Computed properties of In5AlNP5 (Cm)

The starting structure is that of InP (F-43m), with 1/6 of the P replaced by N and 1/6 of the In replaced by Al in one ordered arrangement.

Our DFT code relaxed the cell in r2SCAN, with our DFT code's soft PAW datasets, plane waves to 500 eV, Gaussian smearing of 0.02 eV. That geometry also served for the hybrid HSE06 (VASP). A copy was also relaxed with PBEsol (our DFT code).

Computing times, on virtual CPUs of a shared AMD EPYC server
Method | k-points | One run
r2SCAN (our DFT code) | 7×4×7 | 3.4 min on 1 CPU
PBEsol (our DFT code) | 7×4×7 | 91 s on 1 CPU
v2-sregTM (VASP) | 7×4×7 | not given
r2SCAN0 (our DFT code) | 4×3×4 | 3.4 min on 2 CPUs
HSE06 (VASP) | 4×2×4 | not given
One run is the wall time to compute the 12-atom cell from scratch, at fixed geometry with those k-points, plus any analysis of its bands, orbitals and charges, which differs between methods. Semilocal runs correct the energies, forces and stresses of r2SCAN0 (our DFT code) for a coarse k-mesh, and a single run's time leaves them out.

The formation energy's elemental references include orthorhombic P.

The crystal is monoclinic (Cm). Its primitive cell in POSCAR format:
In5AlNP5
1.0
0 4.0106 0
-2.3169 0 6.5643
10.4538 -2.0053 0.0098
N Al P In
1 1 5 5
Direct
0.5423 0.875 0.0846
0.1654 0.503 0.3308
0.3779 0.3824 0.7559
0.6993 0.377 0.3986
0.0471 0.3807 0.0942
0.8806 0.872 0.7612
0.2042 0.8618 0.4085
0.01 0.9818 0.0201
0.3349 0.0012 0.6698
0.6537 0.9855 0.3073
0.5071 0.538 0.0142
0.8274 0.4915 0.6548

Property | r2SCAN | HSE06 | PBEsol
Band gap (eV) | 0.00 | 0.25 | 0.00
Formation energy (eV/atom) | −0.328 | n/a | −0.178
Volume per atom (Å³) | 22.94 | n/a | 22.67
Bulk modulus (GPa) | n/a | n/a | 76

It has no band gap in r2SCAN. mBJ in the program VASP has no result, as it failed a test of convergence. The tight-binding model GFN1-xTB has no result, as it failed a test of convergence.

At 0 K, r2SCAN finds no imaginary vibration at the zone centre.